Crystal record: CuInW2O8 (P2)

The starting structure is that of ZnWO4 (P2/c), with Zn replaced by equal parts of Cu and In in one ordered arrangement.

Method
The geometry is from PBEsol (Quantum ESPRESSO, 50 Ry cutoff) under symmetry constraints. Single-point runs followed with the hybrid HSE06 (VASP). Values from the machine-learned potential PET-OMAD-S+D3(BJ) follow a separate relaxation.

Computing times, on virtual CPUs of a shared server
Method | k-points | One run
PBEsol (Quantum ESPRESSO) | 5×4×5 | 2.8 min on 8 CPUs
r2SCAN (VASP) | 5×4×5 | not given
HSE06 (VASP) | 3×2×3 | not given
PET-OMAD-S+D3(BJ) | n/a | 1.6 s on 1 CPU
One run is the wall time to compute the 12-atom cell from scratch, at fixed geometry with those k-points, plus any analysis of its bands, orbitals and charges, which differs between methods.

The HSE06 k-mesh misses a band edge, which was reached by a step of 0.12 eV along the PBEsol bands. Spin-orbit coupling is left out of the properties listed below, though the crystal holds W.

Structure
data_CuInW2O8
_symmetry_space_group_name_H-M 'P2'
_symmetry_Int_Tables_number 3
_cell_length_a 4.779
_cell_length_b 5.789
_cell_length_c 4.986
_cell_angle_alpha 90
_cell_angle_beta 91.21
_cell_angle_gamma 90
loop_
_atom_site_label
_atom_site_fract_x
_atom_site_fract_y
_atom_site_fract_z
O1 0.2179 0.1032 0.1846
O2 0.2086 0.895 0.6884
O3 0.2505 0.3685 0.6459
O4 0.2576 0.6265 0.1531
Cu1 0.5 0.6922 0.5
In1 0.5 0.3351 0
W1 0 0.1664 0.5
W2 0 0.82 0

Stability
At 0 K, local-orbital PBE in the program SIESTA finds no imaginary vibration at the zone centre.

Properties
Property | Method and value
Band gap (eV) | PBEsol gives 0.64, HSE06 gives 1.48
Formation energy (eV/atom) | PBEsol gives −1.845
Volume per atom (Å³) | PBEsol gives 11.49, PET-OMAD-S+D3(BJ) gives 11.34
Bulk modulus (GPa) | PET-OMAD-S+D3(BJ) gives 149

In PBEsol the valence edge is mainly Cu d; the conduction edge is mainly W d.

Experiment
A sample of this composition has been made, with a cell that fits C2/c (Müller-Buschbaum et al., 1994).